Orthorhombic Ta2RuCo5 from first principles

The starting structure is that of TaCo3 (Pm-3m), with 1/6 of the Co replaced by Ru in one ordered arrangement.

r2SCAN: meta-GGA DFT (our DFT code), gave the structure
HSE06: hybrid DFT (our DFT code), relaxed for itself
PBEsol: plane-wave DFT (our DFT code), relaxed for itself
PBEsol+SOC: plane-wave DFT (VASP), at the r2SCAN geometry

Computing times, on virtual CPUs of a shared AMD EPYC server
Method | k-points | One run
r2SCAN (our DFT code) | 7×7×10 | 87 s on 1 CPU
PBEsol (our DFT code) | 7×7×10 | 52 s on 1 CPU
PBEsol+SOC (VASP) | 7×7×10 | not given
r2SCAN+rVV10 (our DFT code) | 7×7×10 | 52 s on 1 CPU
HSE06 (our DFT code) | 6×6×8 | 76 s on 8 CPUs
One run is the wall time to compute the 8-atom cell from scratch, at fixed geometry with those k-points, plus any analysis of its bands, orbitals and charges, which differs between methods.

The properties listed below are for a state with no moment on Co. HSE06 tends to make a metal's bands too wide and its moments too large, so a GGA is often nearer to measurement. The density of states is a broadened average over interpolated bands, and can be 20% or more from the value at the Fermi level itself.

Formation energy (eV/atom): r2SCAN gives −0.082, HSE06 gives 0.147, PBEsol gives −0.246
Volume per atom (Å³): r2SCAN gives 12.19, HSE06 gives 12.07, PBEsol gives 12.07
Bulk modulus (GPa): r2SCAN gives 274, PBEsol gives 278
Density of states within 0.4 eV of E_F (states/eV per atom): r2SCAN gives 0.92, HSE06 gives 0.33, PBEsol gives 1.09, PBEsol+SOC gives 1.14
Shear modulus (GPa): r2SCAN gives 145, PBEsol gives 140
Debye temperature from elasticity (K): r2SCAN gives 483, PBEsol gives 475

It has no band gap in r2SCAN, and the states at the Fermi level are mainly Co d. It has none in HSE06 either. The machine-learned potential SevenNet-l3i5 disagrees on the shear modulus, giving 62 GPa.

At 0 K, PBEsol finds no imaginary vibration at the zone centre.

The crystal is orthorhombic (Cmmm). Its primitive cell in extended XYZ format, in Å:
8
Lattice="3.6622 -3.6524 0 3.6622 3.6524 0 0 0 3.6465" pbc="T T T"
Co 0 0 1.823
Co 1.806 0 0
Co 1.831 -1.826 1.823
Co 5.518 0 0
Co 1.831 1.826 1.823
Ru 3.662 0 1.823
Ta 3.662 1.869 0
Ta 3.662 -1.869 0